Computed properties of MnIrPtAu (Pmmm)

MnIrPtAu was built from TiIrPtNi (Pmmm) by replacing Ni by Au, then replacing Ti by Mn.

How was it computed?
Structure relaxed by r2SCAN in our DFT code. Relaxed separately: the hybrid HSE06 (our DFT code) and PBEsol (our DFT code).

Computing times, on virtual CPUs of a shared Intel Xeon server
Method | k-points | One run
r2SCAN (our DFT code) | 10×10×10 | 93 s on 2 CPUs
PBEsol (our DFT code) | 10×10×10 | 2.3 min on 1 CPU
r2SCAN+SOC (VASP) | 10×10×10 | not given
r2SCAN (our DFT code, second run) | 10×10×10 | 64 s on 2 CPUs
HSE06 (our DFT code) | 8×8×8 | 2 min on 6 CPUs
PBEsol+DMFT (w2dynamics) | 12×12×12 | not given
One run is the wall time to compute the 4-atom cell from scratch, at fixed geometry with those k-points, plus any analysis of its bands, orbitals and charges, which differs between methods. DMFT's k-points and times are for primitive cells, which can have fewer atoms, and one run covers its bands and all the iterations of its loop.

r2SCAN tends to overstate a metal's moments. The formation energy's elemental references include antiferromagnetic fcc Mn. HSE06 tends to make a metal's bands too wide and its moments too large, so a GGA is often nearer to measurement. The density of states is a broadened average over interpolated bands, and can be 20% or more from the value at the Fermi level itself. Bulk MnIrPtAu was computed with parallel spins. At its relaxed geometry under PBEsol, the lower of two antiparallel starts ends about 80 meV per magnetic atom lower, so the moment, gap and stability given are not the ground state's.

Where are the atoms?
The crystal is orthorhombic (Pmmm). Its primitive cell in JSON:
{"lattice_angstrom": [[3.8773, 0.0, 0.0], [0.0, 3.9439, 0.0], [0.0, 0.0, 3.9695]], "species": ["Mn", "Au", "Ir", "Pt"], "fractional": [[0.0, 0.0, 0.0], [0.0, 0.5, 0.5], [0.5, 0.5, 0.0], [0.5, 0.0, 0.5]]}

What does the calculation predict?
Property | r2SCAN | HSE06 | PBEsol
Formation energy (eV/atom) | −0.159 | −0.184 | 0.011
Spin moment per atom (μB) | 1.14 | 1.35 | 0.97
Volume per atom (Å³) | 15.18 | 15.35 | 14.70
Bulk modulus (GPa) | n/a | 202 | 239
Density of states at E_F (states/eV per atom) | 0.86 | 0.47 | 0.99
Shear modulus (GPa) | n/a | 83 | 94

It has no band gap in r2SCAN, and the states at the Fermi level are mainly Ir d and Pt d. It has none in HSE06 either. Dynamical mean-field theory (PBEsol+DMFT in w2dynamics; U = 6 eV and J = 0.76 eV on Mn d) describes the paramagnet at 600 K. Such results depend on U and J. The paramagnet is a metal whose carriers scatter off the localised d electrons of Mn, so no mass enhancement is given. It has unscreened d moments of up to 3.8 μB.

What is known of its stability?
At 0 K, r2SCAN finds no imaginary vibration at the zone centre.